Relaxed structures: TiAuZn2

One point defect at a time was put into TiAuZn2: Zn vacancy; Au-on-Zn antisite. The perfect cell has 32 atoms. Its lattice was held, and the atoms relaxed.

A neutral Zn vacancy in TiAuZn2 (Fm-3m), 32-atom cell, relaxed in r2SCAN (VASP):
{"group": "F-43m", "cell": {"a": 12.462}, "sites": [["Au", "16e", 0.1251, 0.1251, 0.3749], ["Au", "16e", 0.1253, 0.1253, 0.8747], ["Ti", "16e", 0.1103, 0.1103, 0.1103], ["Ti", "16e", 0.1271, 0.1271, 0.6271], ["Zn", "4b", 0, 0, 0.5], ["Zn", "4c", 0.25, 0.25, 0.25], ["Zn", "4d", 0.25, 0.25, 0.75], ["Zn", "24f", 0, 0, 0.2525], ["Zn", "24g", 0.0063, 0.25, 0.25]]}

A neutral Zn vacancy in TiAuZn2 (Fm-3m), 32-atom cell, relaxed in PBEsol (Quantum ESPRESSO):
{"group": "F-43m", "cell": {"a": 12.366}, "sites": [["Au", "16e", 0.125, 0.125, 0.375], ["Au", "16e", 0.1251, 0.1251, 0.8749], ["Ti", "16e", 0.1105, 0.1105, 0.1105], ["Ti", "16e", 0.1271, 0.1271, 0.6271], ["Zn", "4b", 0, 0, 0.5], ["Zn", "4c", 0.25, 0.25, 0.25], ["Zn", "4d", 0.25, 0.25, 0.75], ["Zn", "24f", 0, 0, 0.2525], ["Zn", "24g", 0.0059, 0.25, 0.25]]}

A neutral Au-on-Zn antisite in TiAuZn2 (Fm-3m), 32-atom cell, relaxed in r2SCAN (VASP):
{"group": "F-43m", "cell": {"a": 12.462}, "sites": [["Au", "4a", 0, 0, 0], ["Au", "16e", 0.1239, 0.1239, 0.3761], ["Au", "16e", 0.1311, 0.1311, 0.8689], ["Ti", "16e", 0.124, 0.124, 0.624], ["Ti", "16e", 0.1254, 0.1254, 0.1254], ["Zn", "4b", 0, 0, 0.5], ["Zn", "4c", 0.25, 0.25, 0.25], ["Zn", "4d", 0.25, 0.25, 0.75], ["Zn", "24f", 0, 0, 0.2474], ["Zn", "24g", 0.0017, 0.25, 0.25]]}

A neutral Au-on-Zn antisite in TiAuZn2 (Fm-3m), 32-atom cell, relaxed in PBEsol (Quantum ESPRESSO):
{"group": "F-43m", "cell": {"a": 12.366}, "sites": [["Au", "4a", 0, 0, 0], ["Au", "16e", 0.1242, 0.1242, 0.3758], ["Au", "16e", 0.1305, 0.1305, 0.8695], ["Ti", "16e", 0.124, 0.124, 0.624], ["Ti", "16e", 0.1256, 0.1256, 0.1256], ["Zn", "4b", 0, 0, 0.5], ["Zn", "4c", 0.25, 0.25, 0.25], ["Zn", "4d", 0.25, 0.25, 0.75], ["Zn", "24f", 0, 0, 0.2476], ["Zn", "24g", 0.0012, 0.25, 0.25]]}
